Relaxed structures: RuCoNi6Si8

In RuCoNi6Si8, one Si atom in 16 (site 7 of 8) was replaced by Al or Ge. All runs used one cell of 32 atoms, in which the atoms and the lattice relaxed.

RuCoNi6Si8 (Pm), relaxed in r2SCAN:
{"group": "Pm", "cell": {"a": 5.854, "b": 3.111, "c": 10.597, "beta": 90.01}, "sites": [["Co", "1a", 0.6922, 0, 0.2476], ["Ni", "1a", 0.8091, 0, 0.4931], ["Ni", "1a", 0.811, 0, 0.0014], ["Ni", "1b", 0.1916, 0.5, 0.4984], ["Ni", "1b", 0.1949, 0.5, 0.0071], ["Ni", "1b", 0.3028, 0.5, 0.7512], ["Ni", "1b", 0.3052, 0.5, 0.252], ["Ru", "1a", 0.6894, 0, 0.7476], ["Si", "1a", 0.0645, 0, 0.1622], ["Si", "1a", 0.0732, 0, 0.6569], ["Si", "1a", 0.4269, 0, 0.9134], ["Si", "1a", 0.4301, 0, 0.4035], ["Si", "1b", 0.5637, 0.5, 0.5861], ["Si", "1b", 0.5745, 0.5, 0.0972], ["Si", "1b", 0.9249, 0.5, 0.3385], ["Si", "1b", 0.9459, 0.5, 0.8439]]}

RuCoNi6Si8 (Pm), relaxed in PBEsol:
{"group": "Pm", "cell": {"a": 5.834, "b": 3.086, "c": 10.636, "beta": 90.01}, "sites": [["Co", "1a", 0.6906, 0, 0.7527], ["Ni", "1a", 0.8105, 0, 0.5068], ["Ni", "1a", 0.8124, 0, 0.9996], ["Ni", "1b", 0.1901, 0.5, 0.5014], ["Ni", "1b", 0.1938, 0.5, 0.992], ["Ni", "1b", 0.3045, 0.5, 0.2481], ["Ni", "1b", 0.3057, 0.5, 0.7479], ["Ru", "1a", 0.6894, 0, 0.2527], ["Si", "1a", 0.064, 0, 0.8384], ["Si", "1a", 0.0736, 0, 0.3434], ["Si", "1a", 0.4266, 0, 0.0875], ["Si", "1a", 0.4297, 0, 0.5968], ["Si", "1b", 0.5635, 0.5, 0.4135], ["Si", "1b", 0.5747, 0.5, 0.9027], ["Si", "1b", 0.9242, 0.5, 0.6608], ["Si", "1b", 0.9465, 0.5, 0.1556]]}

RuCoNi6Si8 (Pm), relaxed in r2SCAN+rVV10:
{"group": "Pm", "cell": {"a": 5.842, "b": 3.101, "c": 10.585, "beta": 90.0}, "sites": [["Co", "1a", 0.6918, 0, 0.2475], ["Ni", "1a", 0.8095, 0, 0.493], ["Ni", "1a", 0.8114, 0, 0.0012], ["Ni", "1b", 0.1911, 0.5, 0.4985], ["Ni", "1b", 0.1945, 0.5, 0.0074], ["Ni", "1b", 0.3033, 0.5, 0.7514], ["Ni", "1b", 0.3055, 0.5, 0.252], ["Ru", "1a", 0.6893, 0, 0.7475], ["Si", "1a", 0.0645, 0, 0.1622], ["Si", "1a", 0.0734, 0, 0.6569], ["Si", "1a", 0.4267, 0, 0.9134], ["Si", "1a", 0.4299, 0, 0.4035], ["Si", "1b", 0.5635, 0.5, 0.5859], ["Si", "1b", 0.5744, 0.5, 0.0971], ["Si", "1b", 0.9249, 0.5, 0.3385], ["Si", "1b", 0.9462, 0.5, 0.8439]]}

RuCoNi6Si8 (Pm), relaxed in HSE06:
{"group": "Pm", "cell": {"a": 5.832, "b": 3.087, "c": 10.608, "beta": 90.0}, "sites": [["Co", "1a", 0.6913, 0, 0.2478], ["Ni", "1a", 0.8092, 0, 0.4933], ["Ni", "1a", 0.8117, 0, 0.0017], ["Ni", "1b", 0.192, 0.5, 0.4981], ["Ni", "1b", 0.1952, 0.5, 0.0071], ["Ni", "1b", 0.3027, 0.5, 0.7509], ["Ni", "1b", 0.3061, 0.5, 0.2518], ["Ru", "1a", 0.6895, 0, 0.7478], ["Si", "1a", 0.0638, 0, 0.1622], ["Si", "1a", 0.0731, 0, 0.6563], ["Si", "1a", 0.4264, 0, 0.9125], ["Si", "1a", 0.4301, 0, 0.4024], ["Si", "1b", 0.5638, 0.5, 0.5872], ["Si", "1b", 0.5752, 0.5, 0.0983], ["Si", "1b", 0.9238, 0.5, 0.3385], ["Si", "1b", 0.9461, 0.5, 0.8442]]}

RuCoNi6Si8 (Pm), relaxed in HSE12s:
{"group": "Pm", "cell": {"a": 5.82, "b": 3.073, "c": 10.574, "beta": 90.0}, "sites": [["Co", "1a", 0.6922, 0, 0.752], ["Ni", "1a", 0.8083, 0, 0.5068], ["Ni", "1a", 0.8108, 0, 0.9978], ["Ni", "1b", 0.1931, 0.5, 0.5023], ["Ni", "1b", 0.1953, 0.5, 0.9927], ["Ni", "1b", 0.3021, 0.5, 0.2494], ["Ni", "1b", 0.307, 0.5, 0.7484], ["Ru", "1a", 0.6894, 0, 0.252], ["Si", "1a", 0.0635, 0, 0.8373], ["Si", "1a", 0.0729, 0, 0.3439], ["Si", "1a", 0.4255, 0, 0.0877], ["Si", "1a", 0.4309, 0, 0.5978], ["Si", "1b", 0.5637, 0.5, 0.4125], ["Si", "1b", 0.5745, 0.5, 0.9019], ["Si", "1b", 0.9245, 0.5, 0.6617], ["Si", "1b", 0.9464, 0.5, 0.1557]]}

Al substituting for Si (site 7 of 8) in RuCoNi6Si8 (Pm), 1 in 16, relaxed in r2SCAN:
32
Lattice="0 -6.2243 0 5.868 -3.1122 0.0094 -0.0098 3.1122 10.6232" pbc="T T T"
Si 3.36 -6.242 0.925
Si 3.36 -3.095 0.925
Si 0.323 -4.668 1.646
Si 0.309 -1.556 1.669
Ni 4.094 -1.556 2.626
Ru 1.818 -6.226 2.674
Ni 4.078 -4.668 2.669
Ru 1.818 -3.11 2.674
Si 5.435 -6.22 3.651
Si 5.435 -3.116 3.651
Si 2.495 -4.668 4.426
Si 2.593 -1.556 4.368
Ni 4.692 -4.668 5.335
Ni 4.728 -1.556 5.291
Ni 1.122 -3.015 5.351
Ni 1.122 -0.097 5.351
Si 3.331 -3.072 6.361
Si 3.331 -0.04 6.361
Si 0.372 -1.556 7.017
Al 0.539 1.556 7.016
Ni 4.043 -4.668 7.954
Co 1.835 -2.941 8.04
Ni 4.085 -1.556 7.992
Co 1.835 -0.171 8.04
Si 5.494 -6.221 8.907
Si 5.494 -3.115 8.907
Si 2.408 -4.668 9.501
Si 2.537 -1.556 9.671
Ni 4.71 -4.668 10.552
Ni 1.1 -3.121 10.62
Ni 4.717 -1.556 10.577
Ni 1.1 0.009 10.62

Al substituting for Si (site 7 of 8) in RuCoNi6Si8 (Pm), 1 in 16, relaxed in PBEsol:
32
Lattice="0 -6.1712 0 5.8482 -3.0856 0.0101 -0.0086 3.0856 10.6624" pbc="T T T"
Ni 1.098 -6.18 0.006
Ni 1.098 -3.077 0.006
Si 3.353 -6.186 0.939
Si 3.353 -3.071 0.939
Si 0.318 -4.628 1.646
Si 0.304 -1.543 1.668
Ni 4.073 -1.543 2.629
Ru 1.812 -6.173 2.687
Ni 4.054 -4.628 2.673
Ru 1.812 -3.083 2.687
Si 5.415 -6.167 3.669
Si 5.415 -3.09 3.669
Si 2.486 -4.628 4.438
Si 2.591 -1.543 4.378
Ni 4.723 -1.543 5.308
Ni 4.683 -4.628 5.351
Ni 1.111 -2.981 5.368
Ni 1.111 -0.104 5.368
Si 3.322 -3.047 6.389
Si 3.322 -0.039 6.389
Si 0.374 -1.543 7.039
Al 0.534 1.543 7.031
Ni 4.025 -4.628 7.982
Ni 4.067 -1.543 8.021
Co 1.835 -2.926 8.074
Co 1.835 -0.16 8.074
Si 5.478 -6.169 8.947
Si 5.478 -3.088 8.947
Si 2.409 -4.628 9.549
Si 2.527 -1.543 9.704
Ni 4.701 -4.628 10.582
Ni 4.711 -1.543 10.606

Al substituting for Si (site 7 of 8) in RuCoNi6Si8 (Pm), 1 in 16, relaxed in r2SCAN+rVV10:
32
Lattice="0 -6.1999 0 5.8556 -3.1 0.0094 -0.0097 3.1 10.6128" pbc="T T T"
Si 3.354 -6.217 0.925
Si 3.354 -3.083 0.925
Si 0.32 -4.65 1.644
Si 0.306 -1.55 1.666
Ni 4.083 -1.55 2.622
Ru 1.814 -6.202 2.673
Ni 4.066 -4.65 2.665
Ru 1.814 -3.098 2.673
Si 5.423 -6.196 3.647
Si 5.423 -3.104 3.647
Si 2.491 -4.65 4.423
Si 2.59 -1.55 4.365
Ni 4.685 -4.65 5.328
Ni 1.117 -3.002 5.347
Ni 4.722 -1.55 5.285
Ni 1.117 -0.098 5.347
Si 3.325 -3.061 6.354
Si 3.325 -0.039 6.354
Si 0.371 -1.55 7.011
Al 0.536 1.55 7.007
Ni 4.033 -4.65 7.946
Co 1.833 -2.933 8.033
Ni 4.074 -1.55 7.983
Co 1.833 -0.167 8.033
Si 5.483 -6.198 8.898
Si 5.483 -3.102 8.898
Si 2.407 -4.65 9.496
Si 2.531 -1.55 9.661
Ni 4.703 -4.65 10.539
Ni 1.096 -3.109 10.611
Ni 4.71 -1.55 10.564
Ni 1.096 0.009 10.611

Al substituting for Si (site 7 of 8) in RuCoNi6Si8 (Pm), 1 in 16, relaxed in HSE06:
32
Lattice="0 -6.1419 0 5.8614 -3.0709 0.0087 -0.0111 3.0709 10.6583" pbc="T T T"
Si 3.355 -6.157 0.94
Si 3.355 -3.056 0.94
Si 0.316 -4.606 1.649
Si 0.303 -1.535 1.671
Ni 4.089 -1.535 2.638
Ru 1.815 -6.143 2.68
Ni 4.074 -4.606 2.68
Ru 1.815 -3.069 2.68
Si 5.433 -6.137 3.67
Si 5.433 -3.075 3.67
Si 2.5 -4.606 4.422
Si 2.59 -1.535 4.368
Ni 4.712 -1.535 5.308
Ni 4.686 -4.606 5.357
Ni 1.119 -2.979 5.364
Ni 1.119 -0.092 5.364
Si 3.32 -3.034 6.394
Si 3.32 -0.037 6.394
Si 0.381 -1.535 7.041
Al 0.525 1.535 7.029
Ni 4.041 -4.606 7.986
Ni 4.077 -1.535 8.022
Co 1.834 -2.92 8.064
Co 1.834 -0.151 8.064
Si 5.498 -6.142 8.94
Si 5.498 -3.071 8.94
Si 2.413 -4.606 9.528
Si 2.528 -1.535 9.681
Ni 4.701 -4.606 10.589
Ni 4.708 -1.535 10.613
Ni 1.096 -3.081 10.652
Ni 1.096 0.01 10.652

Al substituting for Si (site 7 of 8) in RuCoNi6Si8 (Pm), 1 in 16, relaxed in HSE12s:
32
Lattice="0 -6.0979 0 5.8588 -3.0489 0.0072 -0.0137 3.0489 10.6331" pbc="T T T"
Si 3.356 -6.109 0.941
Si 3.356 -3.037 0.941
Si 0.307 -4.573 1.648
Si 0.301 -1.524 1.665
Ni 4.089 -1.524 2.635
Ru 1.814 -6.097 2.671
Ni 4.078 -4.573 2.675
Ru 1.814 -3.05 2.671
Si 5.434 -6.093 3.662
Si 5.434 -3.053 3.662
Si 2.506 -4.573 4.406
Si 2.585 -1.524 4.353
Ni 4.68 -4.573 5.35
Ni 4.694 -1.524 5.292
Ni 1.121 -2.963 5.352
Ni 1.121 -0.086 5.352
Si 3.311 -3.018 6.379
Si 3.311 -0.031 6.379
Si 0.386 -1.524 7.03
Al 0.498 1.524 7.002
Ni 4.041 -4.573 7.971
Co 1.825 -2.926 8.042
Ni 4.066 -1.524 8
Co 1.825 -0.123 8.042
Si 5.498 -6.101 8.917
Si 5.498 -3.046 8.917
Si 2.429 -4.573 9.524
Si 2.523 -1.524 9.647
Ni 4.693 -4.573 10.56
Ni 1.1 -3.053 10.622
Ni 4.702 -1.524 10.583
Ni 1.1 0.004 10.622

Ge substituting for Si (site 7 of 8) in RuCoNi6Si8 (Pm), 1 in 16, relaxed in r2SCAN:
32
Lattice="0 -6.251 0 5.8627 -3.1255 0.0081 -0.0121 3.1255 10.6082" pbc="T T T"
Si 3.36 -6.261 0.925
Si 3.36 -3.115 0.925
Si 0.325 -4.688 1.651
Si 0.314 -1.563 1.663
Ni 4.08 -4.688 2.65
Ni 4.091 -1.563 2.631
Ru 1.817 -6.253 2.674
Ru 1.817 -3.124 2.674
Si 5.427 -6.247 3.64
Si 5.427 -3.13 3.64
Si 2.53 -4.688 4.398
Si 2.575 -1.563 4.374
Ni 4.711 -4.688 5.32
Ni 4.718 -1.563 5.299
Ni 1.125 -3.065 5.354
Ni 1.125 -0.061 5.354
Si 3.334 -3.103 6.339
Si 3.334 -0.022 6.339
Si 0.385 -1.563 7.01
Ge 0.489 1.563 7.009
Ni 4.046 -4.688 7.937
Co 1.815 -3.006 8.005
Ni 4.067 -1.563 7.971
Co 1.815 -0.119 8.005
Si 5.465 -6.233 8.913
Si 5.465 -3.144 8.913
Si 2.451 -4.688 9.534
Si 2.507 -1.563 9.636
Ni 4.706 -4.688 10.549
Ni 4.708 -1.563 10.549
Ni 1.097 -3.142 10.6
Ni 1.097 0.016 10.6

Ge substituting for Si (site 7 of 8) in RuCoNi6Si8 (Pm), 1 in 16, relaxed in PBEsol:
32
Lattice="0 -6.2025 0 5.8398 -3.1012 0.0093 -0.0099 3.1012 10.6447" pbc="T T T"
Ni 1.097 -6.218 0.002
Ni 1.097 -3.085 0.002
Si 3.351 -6.212 0.937
Si 3.351 -3.092 0.937
Si 0.323 -4.652 1.649
Si 0.31 -1.551 1.663
Ni 4.067 -1.551 2.633
Ru 1.811 -6.205 2.687
Ni 4.054 -4.652 2.654
Ru 1.811 -3.099 2.687
Si 5.404 -6.198 3.657
Si 5.404 -3.105 3.657
Si 2.517 -4.652 4.411
Si 2.57 -1.551 4.384
Ni 4.698 -4.652 5.337
Ni 4.715 -1.551 5.318
Ni 1.112 -3.036 5.37
Ni 1.112 -0.065 5.37
Si 3.324 -3.078 6.365
Si 3.324 -0.024 6.365
Si 0.387 -1.551 7.028
Ge 0.497 1.551 7.026
Ni 4.025 -4.652 7.962
Co 1.818 -2.982 8.037
Ni 4.052 -1.551 7.997
Co 1.818 -0.12 8.037
Si 5.448 -6.185 8.949
Si 5.448 -3.119 8.949
Si 2.44 -4.652 9.568
Si 2.5 -1.551 9.67
Ni 4.696 -4.652 10.577
Ni 4.7 -1.551 10.577

Ge substituting for Si (site 7 of 8) in RuCoNi6Si8 (Pm), 1 in 16, relaxed in r2SCAN+rVV10:
32
Lattice="0 -6.232 0 5.8488 -3.116 0.0085 -0.0113 3.116 10.5942" pbc="T T T"
Si 3.353 -6.242 0.923
Si 3.353 -3.106 0.923
Si 0.324 -4.674 1.647
Si 0.312 -1.558 1.66
Ni 4.068 -4.674 2.645
Ni 4.079 -1.558 2.626
Ru 1.814 -6.234 2.672
Ru 1.814 -3.114 2.672
Si 5.413 -6.228 3.635
Si 5.413 -3.12 3.635
Si 2.525 -4.674 4.395
Si 2.57 -1.558 4.37
Ni 4.703 -4.674 5.312
Ni 1.12 -3.056 5.347
Ni 4.711 -1.558 5.293
Ni 1.12 -0.06 5.347
Si 3.327 -3.094 6.33
Si 3.327 -0.022 6.33
Si 0.385 -1.558 7.001
Ge 0.489 1.558 7.001
Ni 4.035 -4.674 7.926
Co 1.813 -2.998 7.995
Ni 4.057 -1.558 7.959
Co 1.813 -0.118 7.995
Si 5.453 -6.214 8.9
Si 5.453 -3.134 8.9
Si 2.446 -4.674 9.523
Si 2.502 -1.558 9.625
Ni 4.699 -4.674 10.533
Ni 4.701 -1.558 10.533
Ni 1.093 -3.132 10.588
Ni 1.093 0.016 10.588

Ge substituting for Si (site 7 of 8) in RuCoNi6Si8 (Pm), 1 in 16, relaxed in HSE06:
32
Lattice="0 -6.1906 0 5.8447 -3.0953 0.0091 -0.0103 3.0953 10.6306" pbc="T T T"
Si 3.351 -6.2 0.937
Si 3.351 -3.086 0.937
Si 0.323 -4.643 1.651
Si 0.311 -1.548 1.663
Ni 4.078 -1.548 2.64
Ru 1.811 -6.193 2.677
Ni 4.067 -4.643 2.658
Ru 1.811 -3.093 2.677
Si 5.412 -6.185 3.655
Si 5.412 -3.101 3.655
Si 2.526 -4.643 4.394
Si 2.565 -1.548 4.371
Ni 4.697 -4.643 5.337
Ni 4.696 -1.548 5.311
Ni 1.12 -3.041 5.361
Ni 1.12 -0.054 5.361
Si 3.323 -3.076 6.365
Si 3.323 -0.019 6.365
Si 0.4 -1.548 7.026
Ge 0.482 1.548 7.022
Ni 4.036 -4.643 7.96
Co 1.817 -2.995 8.02
Ni 4.054 -1.548 7.991
Co 1.817 -0.101 8.02
Si 5.458 -6.174 8.934
Si 5.458 -3.112 8.934
Si 2.446 -4.643 9.547
Si 2.495 -1.548 9.639
Ni 4.694 -4.643 10.576
Ni 1.092 -3.109 10.62
Ni 4.693 -1.548 10.574
Ni 1.092 0.014 10.62

Ge substituting for Si (site 7 of 8) in RuCoNi6Si8 (Pm), 1 in 16, relaxed in HSE12s:
32
Lattice="0 -6.161 0 5.8347 -3.0805 0.0084 -0.0115 3.0805 10.5981" pbc="T T T"
Si 3.349 -6.166 0.935
Si 3.349 -3.076 0.935
Si 0.316 -4.621 1.648
Si 0.311 -1.54 1.656
Ni 4.073 -1.54 2.635
Ru 1.808 -6.16 2.667
Ni 4.065 -4.621 2.651
Ru 1.808 -3.082 2.667
Si 5.404 -6.155 3.645
Si 5.404 -3.086 3.645
Si 2.527 -4.621 4.377
Si 2.557 -1.54 4.354
Ni 4.687 -4.621 5.326
Ni 1.122 -3.027 5.346
Ni 4.675 -1.54 5.294
Ni 1.122 -0.053 5.346
Si 3.312 -3.066 6.347
Si 3.312 -0.014 6.347
Si 0.409 -1.54 7.015
Ge 0.458 1.54 6.994
Ni 4.03 -4.621 7.939
Co 1.81 -3.012 7.993
Ni 4.034 -1.54 7.966
Co 1.81 -0.069 7.993
Si 5.451 -6.146 8.901
Si 5.451 -3.095 8.901
Si 2.456 -4.621 9.536
Si 2.485 -1.54 9.598
Ni 4.683 -4.621 10.541
Ni 4.684 -1.54 10.538
Ni 1.094 -3.089 10.583
Ni 1.094 0.009 10.583
